Relaxed structures: CoPd5

In CoPd5, every Pd atom was replaced by Ni or Pt. Each began in the structure of CoPd5, and the atoms and the lattice relaxed within its symmetry.

CoPd5 (P-62m), spin-polarized, relaxed in SCAN+rVV10 (VASP):
{"group": "P-62m", "cell": {"a": 4.697, "c": 4.472}, "sites": [["Co", "1a", 0, 0, 0], ["Pd", "2c", "1/3", "2/3", 0], ["Pd", "3g", 0, 0.3264, 0.5]]}

CoPd5 (P-62m), spin-polarized, relaxed in HSE03 (our DFT code):
{"group": "P-62m", "cell": {"a": 4.72, "c": 4.565}, "sites": [["Co", "1a", 0, 0, 0], ["Pd", "2c", "1/3", "2/3", 0], ["Pd", "3g", 0, 0.3258, 0.5]]}

CoPd5 (P-62m), spin-polarized, relaxed in HSE06 (our DFT code):
{"group": "P-62m", "cell": {"a": 4.717, "c": 4.562}, "sites": [["Co", "1a", 0, 0, 0], ["Pd", "2c", "1/3", "2/3", 0], ["Pd", "3g", 0, 0.3252, 0.5]]}

CoNi5 (P-62m), spin-polarized, relaxed in HSE03 (our DFT code):
{"group": "P-62m", "cell": {"a": 4.282, "c": 4.196}, "sites": [["Co", "1a", 0, 0, 0], ["Ni", "2c", "1/3", "2/3", 0], ["Ni", "3g", 0, 0.331, 0.5]]}

CoNi5 (P-62m), spin-polarized, relaxed in HSE06 (our DFT code) (doubtful):
{"group": "P-62m", "cell": {"a": 4.279, "c": 4.201}, "sites": [["Co", "1a", 0, 0, 0], ["Ni", "2c", "1/3", "2/3", 0], ["Ni", "3g", 0, 0.3308, 0.5]]}

CoPt5 (P-62m), spin-polarized, relaxed in PBEsol (our DFT code):
{"group": "P-62m", "cell": {"a": 4.724, "c": 4.509}, "sites": [["Co", "1a", 0, 0, 0], ["Pt", "2c", "1/3", "2/3", 0], ["Pt", "3g", 0, 0.3288, 0.5]]}

CoPt5 (P-62m), spin-polarized, relaxed in HSE03 (our DFT code):
{"group": "P-62m", "cell": {"a": 4.729, "c": 4.619}, "sites": [["Co", "1a", 0, 0, 0], ["Pt", "2c", "1/3", "2/3", 0], ["Pt", "3g", 0, 0.3329, 0.5]]}

CoPt5 (P-62m), spin-polarized, relaxed in HSE06 (our DFT code):
{"group": "P-62m", "cell": {"a": 4.722, "c": 4.625}, "sites": [["Co", "1a", 0, 0, 0], ["Pt", "2c", "1/3", "2/3", 0], ["Pt", "3g", 0, 0.3329, 0.5]]}

CoNi5 (P-62m), held on the lattice of CoPd5, spin-polarized, relaxed in PBEsol (our DFT code):
{"group": "P-62m", "cell": {"a": 4.693, "c": 4.428}, "sites": [["Co", "1a", 0, 0, 0], ["Ni", "2c", "1/3", "2/3", 0], ["Ni", "3g", 0, 0.3295, 0.5]]}

CoNi5 (P-62m), held on the lattice of CoPd5, spin-polarized, relaxed in r2SCAN (our DFT code):
{"group": "P-62m", "cell": {"a": 4.728, "c": 4.493}, "sites": [["Co", "1a", 0, 0, 0], ["Ni", "2c", "1/3", "2/3", 0], ["Ni", "3g", 0, 0.3288, 0.5]]}

CoNi5 (P-62m), held on the lattice of CoPd5, spin-polarized, relaxed in HSE03 (our DFT code) (doubtful):
{"group": "P-62m", "cell": {"a": 4.72, "c": 4.565}, "sites": [["Co", "1a", 0, 0, 0], ["Ni", "2c", "1/3", "2/3", 0], ["Ni", "3g", 0, 0.3395, 0.5]]}

CoNi5 (P-62m), held on the lattice of CoPd5, spin-polarized, relaxed in HSE06 (our DFT code) (doubtful):
{"group": "P-62m", "cell": {"a": 4.717, "c": 4.562}, "sites": [["Co", "1a", 0, 0, 0], ["Ni", "2c", "1/3", "2/3", 0], ["Ni", "3g", 0, 0.3397, 0.5]]}
